Relaxed structures: Hf3Cu4Ge2

A uniaxial stress strained Hf3Cu4Ge2 along [11-20]. Positive strain is tensile. Indices refer to the conventional cell of the ordered crystal (P-62m). The atoms and the rest of the lattice relaxed, so that the only stress is the imposed one.

Hf3Cu4Ge2 (P-62m), relaxed in PBE (CP2K):
{"group": "P-62m", "cell": {"a": 6.401, "c": 4.001}, "sites": [["Cu", "1b", 0, 0, 0.5], ["Cu", "3f", 0, 0.242, 0], ["Ge", "2c", "1/3", "2/3", 0], ["Hf", "3g", 0, 0.5896, 0.5]]}

Hf3Cu4Ge2 (P-62m), +1.2% uniaxial strain along [11-20], relaxed in r2SCAN (VASP):
{"group": "Amm2", "cell": {"a": 3.958, "b": 10.941, "c": 6.406}, "sites": [["Cu", "2a", 0, 0, 0.7601], ["Cu", "2b", 0.5, 0, 0.0015], ["Cu", "4d", 0, 0.1198, 0.1207], ["Ge", "4d", 0, 0.167, 0.4995], ["Hf", "2b", 0.5, 0, 0.4101], ["Hf", "4e", 0.5, 0.2048, 0.794]]}

Hf3Cu4Ge2 (P-62m), +1.2% uniaxial strain along [11-20], relaxed in LDA (GPAW):
{"group": "Amm2", "cell": {"a": 3.91, "b": 10.789, "c": 6.318}, "sites": [["Cu", "2a", 0, 0, 0.7604], ["Cu", "2b", 0.5, 0, 0.0015], ["Cu", "4d", 0, 0.1196, 0.1207], ["Ge", "4d", 0, 0.167, 0.4995], ["Hf", "2b", 0.5, 0, 0.4094], ["Hf", "4e", 0.5, 0.2045, 0.7942]]}

Hf3Cu4Ge2 (P-62m), +1.2% uniaxial strain along [11-20], relaxed in PBE (CP2K):
{"group": "Amm2", "cell": {"a": 3.979, "b": 11.072, "c": 6.475}, "sites": [["Cu", "2a", 0, 0, 0.7575], ["Cu", "2b", 0.5, 0, 0.0009], ["Cu", "4d", 0, 0.1212, 0.1219], ["Ge", "4d", 0, 0.1669, 0.4998], ["Hf", "2b", 0.5, 0, 0.4092], ["Hf", "4e", 0.5, 0.2045, 0.7945]]}

Hf3Cu4Ge2 (P-62m), +2.4% uniaxial strain along [11-20], relaxed in r2SCAN (VASP):
{"group": "Amm2", "cell": {"a": 3.934, "b": 10.93, "c": 6.481}, "sites": [["Cu", "2a", 0, 0, 0.7592], ["Cu", "2b", 0.5, 0, 0.0027], ["Cu", "4d", 0, 0.12, 0.1217], ["Ge", "4d", 0, 0.1674, 0.4992], ["Hf", "2b", 0.5, 0, 0.4089], ["Hf", "4e", 0.5, 0.2041, 0.7937]]}

Hf3Cu4Ge2 (P-62m), +2.4% uniaxial strain along [11-20], relaxed in LDA (GPAW):
{"group": "Amm2", "cell": {"a": 3.887, "b": 10.774, "c": 6.393}, "sites": [["Cu", "2a", 0, 0, 0.7595], ["Cu", "2b", 0.5, 0, 0.0027], ["Cu", "4d", 0, 0.1198, 0.1218], ["Ge", "4d", 0, 0.1674, 0.4991], ["Hf", "2b", 0.5, 0, 0.408], ["Hf", "4e", 0.5, 0.2037, 0.7939]]}

Hf3Cu4Ge2 (P-62m), +2.4% uniaxial strain along [11-20], relaxed in PBE (CP2K):
{"group": "Amm2", "cell": {"a": 3.954, "b": 11.064, "c": 6.552}, "sites": [["Cu", "2a", 0, 0, 0.7568], ["Cu", "2b", 0.5, 0, 0.0018], ["Cu", "4d", 0, 0.1215, 0.1227], ["Ge", "4d", 0, 0.1672, 0.4995], ["Hf", "2b", 0.5, 0, 0.4084], ["Hf", "4e", 0.5, 0.2039, 0.7942]]}

Hf3Cu4Ge2 (P-62m), +3.6% uniaxial strain along [11-20], relaxed in r2SCAN (VASP):
{"group": "Amm2", "cell": {"a": 3.908, "b": 10.926, "c": 6.557}, "sites": [["Cu", "2a", 0, 0, 0.7578], ["Cu", "2b", 0.5, 0, 0.0037], ["Cu", "4d", 0, 0.1203, 0.1231], ["Ge", "4d", 0, 0.1678, 0.4988], ["Hf", "2b", 0.5, 0, 0.4077], ["Hf", "4e", 0.5, 0.2033, 0.7935]]}

Hf3Cu4Ge2 (P-62m), +3.6% uniaxial strain along [11-20], relaxed in LDA (GPAW):
{"group": "Amm2", "cell": {"a": 3.861, "b": 10.767, "c": 6.468}, "sites": [["Cu", "2a", 0, 0, 0.7583], ["Cu", "2b", 0.5, 0, 0.0036], ["Cu", "4d", 0, 0.1201, 0.1231], ["Ge", "4d", 0, 0.1677, 0.4989], ["Hf", "2b", 0.5, 0, 0.4066], ["Hf", "4e", 0.5, 0.203, 0.7937]]}

Hf3Cu4Ge2 (P-62m), +3.6% uniaxial strain along [11-20], relaxed in PBE (CP2K):
{"group": "Amm2", "cell": {"a": 3.928, "b": 11.056, "c": 6.629}, "sites": [["Cu", "2a", 0, 0, 0.7562], ["Cu", "2b", 0.5, 0, 0.0025], ["Cu", "4d", 0, 0.1216, 0.1236], ["Ge", "4d", 0, 0.1675, 0.4994], ["Hf", "2b", 0.5, 0, 0.407], ["Hf", "4e", 0.5, 0.2032, 0.7941]]}

Hf3Cu4Ge2 (P-62m), +3.6% uniaxial strain along [11-20], other dimensions held, relaxed in r2SCAN (VASP):
{"group": "Amm2", "cell": {"a": 3.978, "b": 10.963, "c": 6.557}, "sites": [["Cu", "2a", 0, 0, 0.7593], ["Cu", "2b", 0.5, 0, 0.0037], ["Cu", "4d", 0, 0.1197, 0.1221], ["Ge", "4d", 0, 0.1676, 0.4988], ["Hf", "2b", 0.5, 0, 0.4093], ["Hf", "4e", 0.5, 0.204, 0.7929]]}

Hf3Cu4Ge2 (P-62m), +3.6% uniaxial strain along [11-20], other dimensions held, relaxed in LDA (GPAW):
{"group": "Amm2", "cell": {"a": 3.93, "b": 10.814, "c": 6.468}, "sites": [["Cu", "2a", 0, 0, 0.7597], ["Cu", "2b", 0.5, 0, 0.0036], ["Cu", "4d", 0, 0.1196, 0.1221], ["Ge", "4d", 0, 0.1676, 0.4989], ["Hf", "2b", 0.5, 0, 0.4081], ["Hf", "4e", 0.5, 0.2036, 0.7933]]}

Hf3Cu4Ge2 (P-62m), +3.6% uniaxial strain along [11-20], other dimensions held, relaxed in PBE (CP2K):
{"group": "Amm2", "cell": {"a": 4.002, "b": 11.082, "c": 6.629}, "sites": [["Cu", "2a", 0, 0, 0.757], ["Cu", "2b", 0.5, 0, 0.0026], ["Cu", "4d", 0, 0.1213, 0.1231], ["Ge", "4d", 0, 0.1674, 0.4993], ["Hf", "2b", 0.5, 0, 0.4086], ["Hf", "4e", 0.5, 0.204, 0.7935]]}
